Computed properties of Mo2WS9 (P-3m1)

This crystal was built from WO3 (Pm-3m) by replacing 66.7% of the W by Mo in an ordered pattern, then replacing O by S.

Method
PBEsol: plane-wave DFT (VASP), gave the structure
PBE+U: plane-wave DFT (our DFT code; an effective U of 4 eV on Mo d (orthogonalised atomic orbitals)), relaxed for itself
PET-MAD-S 1.6: machine-learned potential, relaxed for itself

Computing times, on virtual CPUs of a shared Intel Xeon (Granite Rapids) server
Method | k-points | One run
PBEsol (VASP) | 6×6×4 | not given
PBE+U (our DFT code) | 6×6×4 | 43 s on 1 CPU
r2SCAN (our DFT code) | 6×6×4 | 63 s on 1 CPU
HSE06 (our DFT code) | 3×3×3 | 3.4 min on 2 CPUs
PET-MAD-S 1.6 | n/a | under 1 s on 1 CPU
One run is the wall time to compute the 12-atom cell from scratch, at fixed geometry with those k-points, plus any analysis of its bands, orbitals and charges, which differs between methods.

A machine-learned potential finds that this structure, once disturbed, distorts and gains at least 230 meV per atom. The density of states is a broadened average over interpolated bands, and can be 20% or more from the value at the Fermi level itself. The formation energy's elemental references include the S8 molecule.

Properties
Property | Method and value
Formation energy (eV/atom) | PBEsol gives −0.027
Volume per atom (Å³) | PBEsol gives 24.88, PBE+U gives 25.71, PET-MAD-S 1.6 gives 25.35
Bulk modulus (GPa) | PET-MAD-S 1.6 gives 105
Density of states within 0.4 eV of E_F (states/eV per atom) | PBEsol gives 0.67, PBE+U gives 0.71

It has no band gap in PBEsol, and the states at the Fermi level are mainly S p.

Stability
At 0 K, PET-MAD-S 1.6 finds it unstable, with imaginary vibration in a supercell of 48 atoms (down to 36i cm⁻¹).

Structure
The crystal is trigonal (P-3m1). Its primitive cell in extended XYZ format, in Å:
12
Lattice="-4.6266 4.6266 0 -4.6266 0 4.6266 4.6488 4.6488 4.6488" pbc="T T T"
S -4.622 4.631 2.315
S 0.018 4.644 6.96
S 0.011 4.638 2.324
S -4.622 2.315 4.631
S 0.018 6.96 4.644
S 0.011 2.324 4.638
S -6.938 4.631 4.631
S 2.333 4.644 4.644
S -2.302 4.638 4.638
W 0 0 0
Mo -0.002 4.625 4.625
Mo -4.603 4.65 4.65